WMoNi2 (P4/mmm)

This crystal was built from WMoRh2 (P4/mmm) by replacing Rh by Ru, then replacing Ru by Ni.

Method
Structure relaxed by r2SCAN in the program VASP. Also run on that structure: the hybrid HSE06 (VASP). Relaxed separately: PBEsol (VASP).

Computing times, on virtual CPUs of a shared Intel Xeon server
Method | k-points | One run
r2SCAN (VASP) | 13×13×5 | 2.8 min on 1 CPU
PBEsol (VASP) | 13×13×5 | 40 s on 1 CPU
rMS-RPBEl (VASP) | 13×13×5 | 3.3 min on 1 CPU
MS2 (VASP) | 13×13×5 | 3.8 min on 1 CPU
HSE06 (VASP) | 12×12×4 | 12 min on 16 CPUs
RPA@r2SCAN (VASP) | n/a | 69 min on 16 CPUs
One run is the wall time to compute the 4-atom cell from scratch, at fixed geometry with those k-points, plus any analysis of its bands, orbitals and charges, which differs between methods. HSE06 (VASP) takes its exact exchange from every second k-point along each axis. The RPA's time for a cell covers about twenty starts of its program, on the primitive cell and several k-meshes, which count as one run.

The properties listed below are for a state with no moment on Ni. HSE06 tends to make a metal's bands too wide and its moments too large, so a GGA is often nearer to measurement. The density of states is a broadened average over interpolated bands, and can be 20% or more from the value at the Fermi level itself.

Properties
Property | r2SCAN | HSE06 | PBEsol
Formation energy (eV/atom) | 0.091 | n/a | 0.028
Volume per atom (Å³) | 13.05 | n/a | 12.87
Bulk modulus (GPa) | 266 | n/a | 271
Density of states at E_F (states/eV per atom) | 0.95 | 0.58 | 1.03
Shear modulus (GPa) | 103 | n/a | 107
Debye temperature from elasticity (K) | 404 | n/a | 411

It has no band gap in r2SCAN, and the states at the Fermi level are mainly Ni d and Mo d. It has none in HSE06 either. The machine-learned potential SevenNet-l3i5 disagrees on the shear modulus, giving 67 GPa.

Stability
At 0 K, PBEsol finds no imaginary vibration at the zone centre, though the machine-learned potential SevenNet-l3i5 finds it unstable, with imaginary vibration in a supercell of 64 atoms (down to 48i cm⁻¹). In r2SCAN it is unstable against its elements. The RPA's numerical error is about 5 meV per atom in a crystal with a clear gap and 15 in one without, or at times three times that, so it doesn't resolve smaller differences. Its formation energies count from magnetic elements whose own energies can be 0.1 to 0.2 eV per atom off. In RPA@r2SCAN (VASP), at the r2SCAN geometry, this crystal's formation energy from the elements is 0.088 eV/atom.

Structure
The crystal is tetragonal (P4/mmm). Its primitive cell in extended XYZ format, in Å:
4
Lattice="2.645 0 0 0 2.645 0 0 0 7.4627" pbc="T T T"
Mo 0 0 3.731
Ni 1.323 1.323 1.849
Ni 1.323 1.323 5.613
W 0 0 0